Trigonal Pb6SeTe5 from first principles

The starting structure is that of PbTe (Fm-3m), with 1/6 of the Te replaced by Se in one ordered arrangement.

Method
Structure relaxed by r2SCAN in the program VASP. Relaxed separately: PBEsol (Quantum ESPRESSO) and the machine-learned potential MACE-MPA-0.

Computing times, on virtual CPUs of a shared Intel Xeon server
Method | k-points | One run
r2SCAN (VASP) | 6×6×1 | not given
r2SCAN (GPAW) | 6×6×1 | 11 min on 8 CPUs
PBEsol (Quantum ESPRESSO) | 6×6×1 | not given
HSE06@PBE (GPAW) | 4×4×1 | 2.6 min on 4 CPUs
MACE-MPA-0 | n/a | under 1 s on 1 CPU
One run is the wall time to compute the 12-atom cell from scratch, at fixed geometry with those k-points, plus any analysis of its bands, orbitals and charges, which differs between methods.

Spin-orbit coupling is left out of the properties listed below, though the crystal holds Pb and Te.

Structure
The crystal is trigonal (P-3m1). Its primitive cell in fractional coordinates:
a, b, c = 4.579, 4.579, 22.443 Å; α, β, γ = 90°, 90°, 120°
Se 0 0 0.5
Te 0.6667 0.3333 0.1699
Te 0 0 0
Te 0.3333 0.6667 0.8301
Te 0.6667 0.3333 0.6601
Te 0.3333 0.6667 0.3399
Pb 0.3333 0.6667 0.085
Pb 0.6667 0.3333 0.915
Pb 0 0 0.745
Pb 0.3333 0.6667 0.5746
Pb 0.6667 0.3333 0.4254
Pb 0 0 0.255

Properties
Method | Band gap (eV) | Formation energy (eV/atom) | Volume per atom (Å³) | Bulk modulus (GPa)
r2SCAN | 0.99 | −0.535 | 33.96 | n/a
PBEsol | 0.51 | −0.396 | 32.47 | n/a
MACE-MPA-0 | n/a | −0.452 | 34.50 | 39

In r2SCAN the gap is direct; the valence edge is mainly Te p and Pb s; the conduction edge is mainly Pb p and Te s.

Stability
At 0 K, MACE-MPA-0 finds no imaginary vibration in a supercell of 48 atoms.